Computed properties of AlClIBr (P1)

This crystal was derived from InClBr2 (P1) by replacing In by Al, then replacing 50% of the Br by I in an ordered pattern.

Method
The geometry is from r2SCAN+D3(BJ) (our DFT code, 500 eV cutoff). Values from the hybrid HSE06+D3(BJ) (our DFT code) and rVV10 (our DFT code) follow a separate relaxation.

Computing times, on virtual CPUs of a shared Intel Xeon server
Method | k-points | One run
r2SCAN+D3(BJ) (our DFT code) | 5×5×5 | 4.4 min on 2 CPUs
r2SCAN+D3(BJ) (VASP) | 5×5×5 | not given
rVV10 (our DFT code) | 5×5×5 | 4.6 min on 1 CPU
r2SCAN+D4 (VASP) | 5×5×5 | not given
r2SCAN0 (our DFT code) | 3×3×3 | 5.8 min on 1 CPU
HSE06+D3(BJ) (our DFT code) | 3×3×3 | 4.4 min on 1 CPU
One run is the wall time to compute the 8-atom cell from scratch, at fixed geometry with those k-points, plus any analysis of its bands, orbitals and charges, which differs between methods. Semilocal runs correct the energies, forces and stresses of HSE06+D3(BJ) (our DFT code) for a coarse k-mesh, and a single run's time leaves them out.

Spin-orbit coupling is left out of the properties listed below, though the crystal holds I. The formation energy's elemental references include the Br2 molecule and the I2 molecule. HSE06+D3(BJ) (our DFT code): In tests on layered crystals, this functional made a layer's own lattice about 1% too small, and put the layers about 3% too close. The HSE06+D3(BJ) k-mesh is coarse, which can put its gap about 0.05 eV off.

Properties
Band gap (eV): r2SCAN+D3(BJ) gives 3.70, HSE06+D3(BJ) gives 4.24, rVV10 gives 2.83
Formation energy (eV/atom): r2SCAN+D3(BJ) gives −1.393, HSE06+D3(BJ) gives −1.394, rVV10 gives −1.329
Volume per atom (Å³): r2SCAN+D3(BJ) gives 28.95, HSE06+D3(BJ) gives 27.59, rVV10 gives 29.11
Harmonic-mean electron mass (m_e): rVV10 gives 0.912

In r2SCAN+D3(BJ) the gap is nearly direct; the valence edge is mainly I p. The cohesive energies that follow leave out zero-point motion and spin-orbit coupling. Auxiliary-field quantum Monte Carlo (AFQMC, in our DFT code with VASP) gives a cohesive energy of 3.24 ± 0.08 eV/atom at the r2SCAN+D3(BJ) geometry, while PBEsol gives 3.24, r2SCAN gives 3.08, Hartree-Fock gives 1.98 and the RPA on Hartree-Fock's orbitals gives 2.93.

Stability
At 0 K, r2SCAN+D3(BJ) finds no imaginary vibration at the zone centre, though rVV10 finds almost no stiffness against one strain. Its r2SCAN+D3(BJ) energy of mixing from AlClBr2 and AlClI2 in the P1 structure is +8 meV/atom.

Structure
The crystal is triclinic (P1). Its primitive cell in extended XYZ format, in Å:
8
Lattice="6.4191 0.0153 0.0515 -3.1931 5.506 -0.0399 -0.6126 -2.6007 6.5462" pbc="T T T"
Cl 2.043 3.86 1.237
Cl 3.795 1.274 5.337
Br -0.972 1.839 1.392
Br 0.328 -0.767 5.141
I 2.092 -0.046 1.721
I 0.534 2.842 4.833
Al 3.218 5.484 0.017
Al 0.009 3.663 -0.009